Relaxed structures: In2NP

Films of In2NP with (11-20) faces were cut to different thicknesses. Each has the bulk's composition, and bare surfaces. Indices refer to the conventional cell of the ordered crystal (P3m1). The in-plane lattice was held at the bulk's, and all atoms relaxed.

In2NP (P3m1), relaxed in PW91 (SIESTA):
{"group": "P3m1", "cell": {"a": 3.906, "c": 6.478}, "sites": [["In", "1a", 0, 0, 0.038], ["In", "1b", "1/3", "2/3", 0.4711], ["N", "1a", 0, 0, 0.3791], ["P", "1b", "1/3", "2/3", 0.8719]]}

The (11-20) surface of In2NP (P3m1), 3.9 Å film, relaxed in PW91 (SIESTA):
8
Lattice="6.4776 0 0 0 6.766 0 0 0 14.9394" pbc="T T F"
P 0.877 3.522 5.947
In 3.167 3.669 7.012
N 4.2 5.495 6.986
In 6.266 5.357 7.307
In 6.266 1.974 7.633
In 3.167 0.286 7.928
N 4.2 2.112 7.953
P 0.877 0.139 8.992

The (11-20) surface of In2NP (P3m1), 5.8 Å film, relaxed in PW91 (SIESTA):
12
Lattice="6.4776 0 0 0 6.766 0 0 0 16.8787" pbc="T T F"
P 0.807 3.151 6.061
In 6.219 5.366 6.659
N 4.122 5.616 6.686
In 3.171 3.716 6.852
P 0.905 0.053 8.439
In 3.551 0.105 8.439
N 4.086 2.33 8.439
In 6.347 2.409 8.439
In 3.171 3.716 10.026
In 6.219 5.366 10.22
N 4.122 5.616 10.193
P 0.807 3.151 10.818

The (11-20) surface of In2NP (P3m1), 7.8 Å film, relaxed in PW91 (SIESTA):
16
Lattice="6.4776 0 0 0 6.766 0 0 0 18.8181" pbc="T T F"
P 0.816 3.218 5.907
In 6.22 5.326 6.782
N 4.127 5.534 6.89
In 3.083 3.676 6.991
In 6.301 2.347 8.17
N 4.084 2.302 8.413
P 0.873 0.048 8.504
In 3.516 0.103 8.472
P 0.873 3.431 10.314
In 3.516 3.486 10.346
N 4.084 5.685 10.405
In 6.301 5.73 10.648
In 3.083 0.293 11.827
N 4.127 2.151 11.928
In 6.22 1.943 12.036
P 0.816 6.601 12.911

The (11-20) surface of In2NP (P3m1), 9.7 Å film, relaxed in PW91 (SIESTA):
20
Lattice="6.4776 0 0 0 6.766 0 0 0 20.7575" pbc="T T F"
P 0.804 3.155 5.938
In 6.172 5.296 6.661
N 4.095 5.517 6.898
In 3.051 3.672 7.049
In 6.293 2.353 8.232
P 0.882 0.05 8.298
In 3.497 0.079 8.522
N 4.073 2.296 8.51
P 0.857 3.386 10.379
In 3.522 3.478 10.379
N 4.105 5.713 10.379
In 6.33 5.735 10.379
In 3.497 0.079 12.236
N 4.073 2.296 12.247
P 0.882 0.05 12.459
In 6.293 2.353 12.525
In 3.051 3.672 13.708
N 4.095 5.517 13.86
In 6.172 5.296 14.096
P 0.804 3.155 14.82
